Relaxed structures: In5AlAs2Sb4

In In5AlAs2Sb4, one Sb atom in 16 (site 3 of 4) was replaced by Si or S. All runs used one cell of 48 atoms, in which the atoms and the lattice relaxed.

Si substituting for Sb (site 3 of 4) in In5AlAs2Sb4 (P3m1), 1 in 16, relaxed in PBE (VASP):
{"group": "P3m1", "cell": {"a": 9.02, "c": 22.255}, "sites": [["Al", "1c", "2/3", "1/3", 0.4974], ["Al", "3d", 0.1662, 0.3325, 0.497], ["As", "1b", "1/3", "2/3", 0.5259], ["As", "1c", "2/3", "1/3", 0.3865], ["As", "3d", 0.1648, 0.3296, 0.386], ["As", "3d", 0.3333, "1/6", 0.5264], ["In", "1a", 0, 0, 0.3416], ["In", "1a", 0, 0, 0.8238], ["In", "1b", "1/3", "2/3", 0.1781], ["In", "1b", "1/3", "2/3", 0.6463], ["In", "1c", "2/3", "1/3", 0.0029], ["In", "3d", 0.0023, 0.5011, 0.3505], ["In", "3d", 0.1661, 0.3322, 0.0009], ["In", "3d", 0.3087, 0.1543, 0.1797], ["In", "3d", 0.3334, 0.1667, 0.6466], ["In", "3d", 0.5004, 0.0008, 0.824], ["Sb", "1a", 0, 0, 0.696], ["Sb", "1b", "1/3", "2/3", 0.0489], ["Sb", "1c", "2/3", "1/3", 0.8739], ["Sb", "3d", 0.1667, 0.3334, 0.8725], ["Sb", "3d", 0.3321, 0.166, 0.0505], ["Sb", "3d", 0.5, 0, 0.6962], ["Sb", "3d", 0.5029, 0.0057, 0.2216], ["Si", "1a", 0, 0, 0.2231]]}

S substituting for Sb (site 3 of 4) in In5AlAs2Sb4 (P3m1), 1 in 16, relaxed in PBE (VASP):
{"group": "P3m1", "cell": {"a": 9.06, "c": 22.151}, "sites": [["Al", "1c", "2/3", "1/3", 0.4994], ["Al", "3d", 0.1651, 0.3302, 0.4984], ["As", "1b", "1/3", "2/3", 0.5253], ["As", "1c", "2/3", "1/3", 0.3873], ["As", "3d", 0.1659, 0.3318, 0.3855], ["As", "3d", 0.3333, 0.1666, 0.527], ["In", "1a", 0, 0, 0.3481], ["In", "1a", 0, 0, 0.8231], ["In", "1b", "1/3", "2/3", 0.1733], ["In", "1b", "1/3", "2/3", 0.6476], ["In", "1c", "2/3", "1/3", 0.0061], ["In", "3d", 0.1667, 0.3335, 0.9985], ["In", "3d", 0.3239, 0.1619, 0.178], ["In", "3d", 0.3336, 0.1668, 0.6482], ["In", "3d", 0.5003, 0.0005, 0.3523], ["In", "3d", 0.5014, 0.0027, 0.8245], ["S", "1a", 0, 0, 0.2223], ["Sb", "1a", 0, 0, 0.695], ["Sb", "1b", "1/3", "2/3", 0.0454], ["Sb", "1c", "2/3", "1/3", 0.8755], ["Sb", "3d", 0.0039, 0.5019, 0.2232], ["Sb", "3d", 0.1665, 0.3329, 0.8704], ["Sb", "3d", 0.3266, 0.1633, 0.0489], ["Sb", "3d", 0.5001, 0.0002, 0.6957]]}
